CaHfPt10 (P6/mmm)

This crystal was built from CaHfPd10 (P6/mmm; itself made from LaPt5 by substitution) by replacing Pd by Pt.

Method
Structure relaxed by PBEsol in the program VASP. Relaxed separately: the machine-learned potential PET-OMat-S.

Computing times, on virtual CPUs of a shared server
Method | k-points | One run
PBEsol (VASP) | 7×7×3 | 3.3 min on 1 CPU
PET-OMat-S | n/a | under 1 s on 1 CPU
One run is the wall time to compute the 12-atom cell from scratch, at fixed geometry with those k-points, plus any analysis of its bands, orbitals and charges, which differs between methods.

A machine-learned potential finds that this structure, once disturbed, distorts and gains at least 64 meV per atom. The density of states is a broadened average over interpolated bands, and can be 20% or more from the value at the Fermi level itself.

Properties
Property | Method and value
Formation energy (eV/atom) | PBEsol gives −0.404, PET-OMat-S gives −0.452
Volume per atom (Å³) | PBEsol gives 17.41, PET-OMat-S gives 18.08
Bulk modulus (GPa) | PET-OMat-S gives 188
Density of states within 0.4 eV of E_F (states/eV per atom) | PBEsol gives 0.75

It has no band gap in PBEsol, and the states at the Fermi level are mainly Pt d.

Stability
At 0 K, PET-OMat-S finds it unstable, with imaginary vibration at the zone centre (down to 52i cm⁻¹).

Structure
The crystal is hexagonal (P6/mmm). Its primitive cell in extended XYZ format, in Å:
12
Lattice="5.2236 0 0 -2.6118 4.5238 0 0 0 8.8407" pbc="T T T"
Ca 0 0 0
Pt 0 3.016 0
Pt 2.612 1.508 0
Pt 2.612 0 2.213
Pt 1.306 2.262 2.213
Pt -1.306 2.262 2.213
Pt 0 3.016 4.42
Pt 2.612 1.508 4.42
Pt 2.612 0 6.628
Pt 1.306 2.262 6.628
Pt -1.306 2.262 6.628
Hf 0 0 4.42